Relaxed structures: Cu3AsS4

In Cu3AsS4, one As atom in 4 was replaced by P, Sb or Bi. All runs used one cell of 32 atoms, in which the atoms and the lattice relaxed.

P substituting for As in Cu3AsS4 (P-43m), 1 in 4, relaxed in r2SCAN (VASP):
{"group": "I-43m", "cell": {"a": 10.466}, "sites": [["As", "6b", 0, 0, 0.5], ["Cu", "24g", 0.0011, 0.2487, 0.7513], ["P", "2a", 0, 0, 0], ["S", "8c", 0.1164, 0.1164, 0.1164], ["S", "24g", 0.1259, 0.3735, 0.3735]]}

P substituting for As in Cu3AsS4 (P-43m), 1 in 4, relaxed in PBEsol (VASP):
{"group": "I-43m", "cell": {"a": 10.415}, "sites": [["As", "6b", 0, 0, 0.5], ["Cu", "24g", 0.0007, 0.2484, 0.7516], ["P", "2a", 0, 0, 0], ["S", "8c", 0.1179, 0.1179, 0.1179], ["S", "24g", 0.128, 0.3712, 0.3712]]}

Sb substituting for As in Cu3AsS4 (P-43m), 1 in 4, relaxed in r2SCAN (VASP):
{"group": "I-43m", "cell": {"a": 10.57}, "sites": [["As", "6b", 0, 0, 0.5], ["Cu", "24g", 0, 0.2528, 0.7472], ["S", "8c", 0.1338, 0.1338, 0.1338], ["S", "24g", 0.1248, 0.1248, 0.6265], ["Sb", "2a", 0, 0, 0]]}

Sb substituting for As in Cu3AsS4 (P-43m), 1 in 4, relaxed in PBEsol (VASP):
{"group": "I-43m", "cell": {"a": 10.513}, "sites": [["As", "6b", 0, 0, 0.5], ["Cu", "24g", 0.0003, 0.2526, 0.7474], ["S", "8c", 0.1355, 0.1355, 0.1355], ["S", "24g", 0.1268, 0.1268, 0.6283], ["Sb", "2a", 0, 0, 0]]}

Bi substituting for As in Cu3AsS4 (P-43m), 1 in 4, relaxed in r2SCAN (VASP):
{"group": "I-43m", "cell": {"a": 10.612}, "sites": [["As", "6b", 0, 0, 0.5], ["Bi", "2a", 0, 0, 0], ["Cu", "24g", 0.0001, 0.253, 0.253], ["S", "8c", 0.1431, 0.1431, 0.1431], ["S", "24g", 0.1242, 0.1242, 0.6257]]}

Bi substituting for As in Cu3AsS4 (P-43m), 1 in 4, relaxed in PBEsol (VASP):
{"group": "I-43m", "cell": {"a": 10.546}, "sites": [["As", "6b", 0, 0, 0.5], ["Bi", "2a", 0, 0, 0], ["Cu", "24g", 0.0008, 0.2528, 0.7472], ["S", "8c", 0.1434, 0.1434, 0.1434], ["S", "24g", 0.1263, 0.1263, 0.6273]]}
